Relaxed structures: Mg5Ag6Pb

In Mg5Ag6Pb, a fraction x of the Pb atoms was replaced by Cd. Every composition used one cell of 24 atoms with 2 of these sites, and the atoms and the lattice relaxed.

Mg5Ag6Pb (C2/m), relaxed in r2SCAN (doubtful: the k-mesh, or the interpolation on it, may be too coarse):
{"group": "C2/m", "cell": {"a": 8.388, "b": 13.927, "c": 4.642, "beta": 123.33}, "sites": [["Ag", "4i", 0.2194, 0, 0.7191], ["Ag", "8j", 0.2329, 0.1749, 0.2321], ["Mg", "2a", 0, 0, 0], ["Mg", "4g", 0, 0.3391, 0], ["Mg", "4h", 0, 0.1709, 0.5], ["Pb", "2d", 0, 0.5, 0.5]]}

Mg5Ag6Pb (C2/m), relaxed in PBEsol (doubtful: the k-mesh, or the interpolation on it, may be too coarse):
{"group": "C2/m", "cell": {"a": 8.322, "b": 13.839, "c": 4.619, "beta": 123.45}, "sites": [["Ag", "4i", 0.2199, 0, 0.7197], ["Ag", "8j", 0.2331, 0.1746, 0.2324], ["Mg", "2a", 0, 0, 0], ["Mg", "4g", 0, 0.3393, 0], ["Mg", "4h", 0, 0.1711, 0.5], ["Pb", "2d", 0, 0.5, 0.5]]}

Mg5Ag6Pb (C2/m), relaxed in HSE06 (doubtful: the k-mesh, or the interpolation on it, may be too coarse):
{"group": "C2/m", "cell": {"a": 8.436, "b": 14.023, "c": 4.674, "beta": 123.35}, "sites": [["Ag", "4i", 0.22, 0, 0.7199], ["Ag", "8j", 0.2331, 0.1748, 0.2322], ["Mg", "2a", 0, 0, 0], ["Mg", "4g", 0, 0.3393, 0], ["Mg", "4h", 0, 0.1707, 0.5], ["Pb", "2d", 0, 0.5, 0.5]]}

Mg10Ag12CdPb (C2/m), relaxed in PBEsol (doubtful: the k-mesh, or the interpolation on it, may be too coarse):
{"group": "C2/m", "cell": {"a": 8.12, "b": 13.96, "c": 8.167, "beta": 110.04}, "sites": [["Ag", "4i", 0.1064, 0.5, 0.3719], ["Ag", "4i", 0.1266, 0, 0.8964], ["Ag", "8j", 0.1282, 0.3326, 0.8702], ["Ag", "8j", 0.1316, 0.176, 0.37], ["Cd", "2b", 0, 0.5, 0], ["Mg", "4g", 0, 0.1703, 0], ["Mg", "4h", 0, 0.3327, 0.5], ["Mg", "4i", 0.2454, 0, 0.255], ["Mg", "8j", 0.2492, 0.3376, 0.2442], ["Pb", "2c", 0, 0, 0.5]]}

Mg10Ag12CdPb (C2/m), relaxed in HSE06 (doubtful: the k-mesh, or the interpolation on it, may be too coarse):
{"group": "C2/m", "cell": {"a": 8.23, "b": 14.156, "c": 8.283, "beta": 109.99}, "sites": [["Ag", "4i", 0.1076, 0.5, 0.3733], ["Ag", "4i", 0.1256, 0, 0.8948], ["Ag", "8j", 0.1286, 0.3319, 0.8705], ["Ag", "8j", 0.1315, 0.1756, 0.37], ["Cd", "2b", 0, 0.5, 0], ["Mg", "4g", 0, 0.1698, 0], ["Mg", "4h", 0, 0.3326, 0.5], ["Mg", "4i", 0.2467, 0, 0.2536], ["Mg", "8j", 0.2487, 0.3373, 0.2445], ["Pb", "2c", 0, 0, 0.5]]}

Mg5Ag6Cd (C2/m), relaxed in r2SCAN (doubtful: the k-mesh, or the interpolation on it, may be too coarse):
{"group": "C2/m", "cell": {"a": 8.088, "b": 14.031, "c": 4.666, "beta": 124.87}, "sites": [["Ag", "4i", 0.2416, 0, 0.7417], ["Ag", "8j", 0.2462, 0.1688, 0.2461], ["Cd", "2d", 0, 0.5, 0.5], ["Mg", "2a", 0, 0, 0], ["Mg", "4g", 0, 0.3352, 0], ["Mg", "4h", 0, 0.1677, 0.5]]}

Mg5Ag6Cd (C2/m), relaxed in PBEsol (doubtful: the k-mesh, or the interpolation on it, may be too coarse):
{"group": "C2/m", "cell": {"a": 8.03, "b": 13.932, "c": 4.634, "beta": 124.89}, "sites": [["Ag", "4i", 0.2412, 0, 0.7412], ["Ag", "8j", 0.246, 0.1689, 0.2459], ["Cd", "2d", 0, 0.5, 0.5], ["Mg", "2a", 0, 0, 0], ["Mg", "4g", 0, 0.3359, 0], ["Mg", "4h", 0, 0.1679, 0.5]]}

Mg5Ag6Cd (C2/m), relaxed in HSE06 (doubtful: the k-mesh, or the interpolation on it, may be too coarse):
{"group": "C2/m", "cell": {"a": 8.146, "b": 14.136, "c": 4.703, "beta": 124.86}, "sites": [["Ag", "4i", 0.2403, 0, 0.7404], ["Ag", "8j", 0.2456, 0.1693, 0.2455], ["Cd", "2d", 0, 0.5, 0.5], ["Mg", "2a", 0, 0, 0], ["Mg", "4g", 0, 0.336, 0], ["Mg", "4h", 0, 0.1678, 0.5]]}
